Relaxed structures: LiNiAl2

One point defect at a time was put into LiNiAl2: Li vacancy; Ni vacancy. The perfect cell has 32 atoms. Its lattice was held, and the atoms relaxed.

A neutral Li vacancy in LiNiAl2 (Fm-3m), 32-atom cell, relaxed in PBE (VASP):
{"group": "Fm-3m", "cell": {"a": 11.775}, "sites": [["Al", "32f", 0.1197, 0.1197, 0.3803], ["Al", "32f", 0.1253, 0.1253, 0.1253], ["Li", "4a", 0, 0, 0], ["Li", "24d", 0, 0.25, 0.25], ["Ni", "8c", 0.25, 0.25, 0.25], ["Ni", "24e", 0, 0, 0.2478]]}

A neutral Ni vacancy in LiNiAl2 (Fm-3m), 32-atom cell, relaxed in PBE (VASP):
{"group": "Fm-3m", "cell": {"a": 11.775}, "sites": [["Al", "32f", 0.1254, 0.1254, 0.3746], ["Al", "32f", 0.1256, 0.1256, 0.1256], ["Li", "8c", 0.25, 0.25, 0.25], ["Li", "24e", 0, 0, 0.2526], ["Ni", "4b", 0, 0, 0.5], ["Ni", "24d", 0, 0.25, 0.25]]}
